Relaxed structures: Cd3S2Te

Films of Cd3S2Te with (11-20) faces were cut to different thicknesses. Each has the bulk's composition, and bare surfaces. Indices refer to the conventional cell of the ordered crystal (P-3m1). On the cubic axes of the simpler crystal in which S and Te aren't told apart, (11-20) is of the type {110}. The in-plane lattice was held at the bulk's, and all atoms relaxed.

The (11-20) surface of Cd3S2Te (P-3m1), 4.0 Å film, relaxed in PBE:
12
Lattice="10.0436 0 0 0 6.9421 0 0 0 15.0036" pbc="T T F"
Te 5.022 3.471 5.772
S 2.331 0 5.939
S 7.713 0 5.939
Cd 0 0 6.113
Cd 3.41 1.735 7.502
Cd 6.634 1.736 7.502
Cd 3.41 5.206 7.502
Cd 6.634 5.207 7.502
Cd 0 3.471 8.89
S 2.331 3.471 9.065
S 7.713 3.471 9.065
Te 5.022 0 9.232

The (11-20) surface of Cd3S2Te (P-3m1), 6.0 Å film, relaxed in PBE:
18
Lattice="10.0436 0 0 0 6.9421 0 0 0 17.0071" pbc="T T F"
Te 5.022 3.471 6.319
Cd 3.067 0.973 6.564
S 8.497 1.256 6.624
S 1.546 5.686 6.624
Cd 6.976 5.969 6.564
Cd 0 3.471 6.774
Cd 0 0 8.504
Te 5.022 0 8.504
S 1.665 2.265 8.504
Cd 6.858 2.4 8.504
Cd 3.186 4.542 8.504
S 8.379 4.677 8.504
Cd 0 3.471 10.233
Cd 3.067 0.973 10.443
S 8.497 1.256 10.383
S 1.546 5.686 10.383
Cd 6.976 5.969 10.443
Te 5.022 3.471 10.689

The (11-20) surface of Cd3S2Te (P-3m1), 8.0 Å film, relaxed in PBE:
24
Lattice="10.0436 0 0 0 6.9421 0 0 0 19.0107" pbc="T T F"
Te 5.022 3.471 5.843
S 8.5 1.096 6.566
S 1.544 5.846 6.566
Cd 3.128 1.053 6.8
Cd 6.916 5.889 6.8
Cd 0 3.471 6.895
Cd 6.733 2.425 7.854
Cd 3.311 4.517 7.854
Cd 0 0 8.343
S 1.649 2.404 8.455
S 8.395 4.538 8.455
Te 5.022 0 8.621
Te 5.022 3.471 10.39
S 8.395 1.067 10.556
S 1.649 5.875 10.556
Cd 0 3.471 10.668
Cd 3.311 1.046 11.157
Cd 6.733 5.896 11.157
Cd 0 0 12.116
Cd 6.916 2.418 12.211
Cd 3.128 4.524 12.211
S 1.544 2.375 12.444
S 8.5 4.567 12.444
Te 5.022 0 13.168
